Relaxed structures: Cu3Ge

In Cu3Ge, every Ge atom was replaced by Si, Sc or Sn. Each began in the structure of Cu3Ge, and the atoms and the lattice relaxed within its symmetry.

Cu3Ge (I4/mmm), relaxed in vdW-DF-cx (VASP):
{"group": "I4/mmm", "cell": {"a": 3.683, "c": 7.305}, "sites": [["Cu", "2a", 0, 0, 0], ["Cu", "4d", 0, 0.5, 0.25], ["Ge", "2b", 0, 0, 0.5]]}

Cu3Ge (I4/mmm), relaxed in r2SCAN+SOC (our DFT code):
{"group": "I4/mmm", "cell": {"a": 3.682, "c": 7.295}, "sites": [["Cu", "2a", 0, 0, 0], ["Cu", "4d", 0, 0.5, 0.25], ["Ge", "2b", 0, 0, 0.5]]}

Cu3Ge (I4/mmm), relaxed in OFR2 (VASP):
{"group": "I4/mmm", "cell": {"a": 3.665, "c": 7.274}, "sites": [["Cu", "2a", 0, 0, 0], ["Cu", "4d", 0, 0.5, 0.25], ["Ge", "2b", 0, 0, 0.5]]}

Cu3Ge (I4/mmm), relaxed in HSE06 (our DFT code):
{"group": "I4/mmm", "cell": {"a": 3.743, "c": 7.286}, "sites": [["Cu", "2a", 0, 0, 0], ["Cu", "4d", 0, 0.5, 0.25], ["Ge", "2b", 0, 0, 0.5]]}

Cu3Ge (I4/mmm), relaxed in LDA (CP2K):
{"group": "I4/mmm", "cell": {"a": 3.639, "c": 7.223}, "sites": [["Cu", "2a", 0, 0, 0], ["Cu", "4d", 0, 0.5, 0.25], ["Ge", "2b", 0, 0, 0.5]]}

Cu3Si (I4/mmm), relaxed in r2SCAN (our DFT code):
{"group": "I4/mmm", "cell": {"a": 3.604, "c": 7.139}, "sites": [["Cu", "2a", 0, 0, 0], ["Cu", "4d", 0, 0.5, 0.25], ["Si", "2b", 0, 0, 0.5]]}

Cu3Si (I4/mmm), relaxed in vdW-DF-cx (VASP):
{"group": "I4/mmm", "cell": {"a": 3.611, "c": 7.166}, "sites": [["Cu", "2a", 0, 0, 0], ["Cu", "4d", 0, 0.5, 0.25], ["Si", "2b", 0, 0, 0.5]]}

Cu3Si (I4/mmm), relaxed in r2SCAN+SOC (our DFT code):
{"group": "I4/mmm", "cell": {"a": 3.604, "c": 7.14}, "sites": [["Cu", "2a", 0, 0, 0], ["Cu", "4d", 0, 0.5, 0.25], ["Si", "2b", 0, 0, 0.5]]}

Cu3Si (I4/mmm), relaxed in HSE06 (our DFT code):
{"group": "I4/mmm", "cell": {"a": 3.64, "c": 7.234}, "sites": [["Cu", "2a", 0, 0, 0], ["Cu", "4d", 0, 0.5, 0.25], ["Si", "2b", 0, 0, 0.5]]}

Cu3Si (I4/mmm), relaxed in LDA (CP2K):
{"group": "I4/mmm", "cell": {"a": 3.569, "c": 7.101}, "sites": [["Cu", "2a", 0, 0, 0], ["Cu", "4d", 0, 0.5, 0.25], ["Si", "2b", 0, 0, 0.5]]}

Cu3Sc (I4/mmm), relaxed in r2SCAN (our DFT code):
{"group": "I4/mmm", "cell": {"a": 3.886, "c": 7.352}, "sites": [["Cu", "2a", 0, 0, 0], ["Cu", "4d", 0, 0.5, 0.25], ["Sc", "2b", 0, 0, 0.5]]}

Cu3Sc (I4/mmm), relaxed in PBEsol (our DFT code):
{"group": "I4/mmm", "cell": {"a": 3.864, "c": 7.296}, "sites": [["Cu", "2a", 0, 0, 0], ["Cu", "4d", 0, 0.5, 0.25], ["Sc", "2b", 0, 0, 0.5]]}

Cu3Sc (I4/mmm), relaxed in vdW-DF-cx (VASP):
{"group": "I4/mmm", "cell": {"a": 3.884, "c": 7.311}, "sites": [["Cu", "2a", 0, 0, 0], ["Cu", "4d", 0, 0.5, 0.25], ["Sc", "2b", 0, 0, 0.5]]}

Cu3Sc (I4/mmm), relaxed in r2SCAN+SOC (our DFT code):
{"group": "I4/mmm", "cell": {"a": 3.885, "c": 7.352}, "sites": [["Cu", "2a", 0, 0, 0], ["Cu", "4d", 0, 0.5, 0.25], ["Sc", "2b", 0, 0, 0.5]]}

Cu3Sc (I4/mmm), relaxed in HSE06 (our DFT code):
{"group": "I4/mmm", "cell": {"a": 3.917, "c": 7.505}, "sites": [["Cu", "2a", 0, 0, 0], ["Cu", "4d", 0, 0.5, 0.25], ["Sc", "2b", 0, 0, 0.5]]}

Cu3Sc (I4/mmm), relaxed in LDA (CP2K):
{"group": "I4/mmm", "cell": {"a": 3.838, "c": 7.186}, "sites": [["Cu", "2a", 0, 0, 0], ["Cu", "4d", 0, 0.5, 0.25], ["Sc", "2b", 0, 0, 0.5]]}

Cu3Sn (I4/mmm), relaxed in vdW-DF-cx (VASP):
{"group": "I4/mmm", "cell": {"a": 3.847, "c": 7.55}, "sites": [["Cu", "2a", 0, 0, 0], ["Cu", "4d", 0, 0.5, 0.25], ["Sn", "2b", 0, 0, 0.5]]}

Cu3Sn (I4/mmm), relaxed in OFR2 (VASP):
{"group": "I4/mmm", "cell": {"a": 3.834, "c": 7.52}, "sites": [["Cu", "2a", 0, 0, 0], ["Cu", "4d", 0, 0.5, 0.25], ["Sn", "2b", 0, 0, 0.5]]}

Cu3Sn (I4/mmm), relaxed in LDA (CP2K):
{"group": "I4/mmm", "cell": {"a": 3.803, "c": 7.455}, "sites": [["Cu", "2a", 0, 0, 0], ["Cu", "4d", 0, 0.5, 0.25], ["Sn", "2b", 0, 0, 0.5]]}

Cu3Sn (I4/mmm), held on the lattice of Cu3Ge, relaxed in r2SCAN (our DFT code):
{"group": "I4/mmm", "cell": {"a": 3.683, "c": 7.294}, "sites": [["Cu", "2a", 0, 0, 0], ["Cu", "4d", 0, 0.5, 0.25], ["Sn", "2b", 0, 0, 0.5]]}

Cu3Sn (I4/mmm), held on the lattice of Cu3Ge, relaxed in PBEsol (our DFT code):
{"group": "I4/mmm", "cell": {"a": 3.665, "c": 7.278}, "sites": [["Cu", "2a", 0, 0, 0], ["Cu", "4d", 0, 0.5, 0.25], ["Sn", "2b", 0, 0, 0.5]]}

Cu3Sn (I4/mmm), held on the lattice of Cu3Ge, relaxed in vdW-DF-cx (VASP):
{"group": "I4/mmm", "cell": {"a": 3.683, "c": 7.305}, "sites": [["Cu", "2a", 0, 0, 0], ["Cu", "4d", 0, 0.5, 0.25], ["Sn", "2b", 0, 0, 0.5]]}

Cu3Sn (I4/mmm), held on the lattice of Cu3Ge, relaxed in r2SCAN+SOC (our DFT code):
{"group": "I4/mmm", "cell": {"a": 3.682, "c": 7.295}, "sites": [["Cu", "2a", 0, 0, 0], ["Cu", "4d", 0, 0.5, 0.25], ["Sn", "2b", 0, 0, 0.5]]}

Cu3Sn (I4/mmm), held on the lattice of Cu3Ge, relaxed in HSE06 (our DFT code):
{"group": "I4/mmm", "cell": {"a": 3.743, "c": 7.286}, "sites": [["Cu", "2a", 0, 0, 0], ["Cu", "4d", 0, 0.5, 0.25], ["Sn", "2b", 0, 0, 0.5]]}

Cu3Sn (I4/mmm), held on the lattice of Cu3Ge, relaxed in LDA (CP2K):
{"group": "I4/mmm", "cell": {"a": 3.639, "c": 7.223}, "sites": [["Cu", "2a", 0, 0, 0], ["Cu", "4d", 0, 0.5, 0.25], ["Sn", "2b", 0, 0, 0.5]]}
